Relaxed structures: LaRuNi

In LaRuNi, every Ru atom was replaced by Rh or Pt. Each began in the structure of LaRuNi, and the atoms and the lattice relaxed within its symmetry.

LaRuNi (Imma), relaxed in PBEsol:
{"group": "Imma", "cell": {"a": 5.069, "b": 5.239, "c": 7.68}, "sites": [["La", "4e", 0, 0.25, 0.622], ["Ni", "4a", 0, 0, 0], ["Ru", "4c", 0.25, 0.25, 0.25]]}

LaRuNi (Imma), relaxed in r2SCAN+SOC:
{"group": "Imma", "cell": {"a": 5.076, "b": 5.313, "c": 7.806}, "sites": [["La", "4e", 0, 0.25, 0.6208], ["Ni", "4a", 0, 0, 0], ["Ru", "4c", 0.25, 0.25, 0.25]]}

LaRhNi (Imma), relaxed in PBEsol:
{"group": "Imma", "cell": {"a": 5.073, "b": 5.433, "c": 7.353}, "sites": [["La", "4e", 0, 0.25, 0.1209], ["Ni", "4d", 0.25, 0.25, 0.75], ["Rh", "4b", 0, 0, 0.5]]}

LaPtNi (Imma), relaxed in PBEsol:
{"group": "Imma", "cell": {"a": 5.25, "b": 5.464, "c": 7.397}, "sites": [["La", "4e", 0, 0.25, 0.121], ["Ni", "4d", 0.25, 0.25, 0.75], ["Pt", "4b", 0, 0, 0.5]]}

LaPtNi (Imma), relaxed in r2SCAN+SOC:
{"group": "Imma", "cell": {"a": 5.304, "b": 5.515, "c": 7.464}, "sites": [["La", "4e", 0, 0.25, 0.1209], ["Ni", "4d", 0.25, 0.25, 0.75], ["Pt", "4b", 0, 0, 0.5]]}
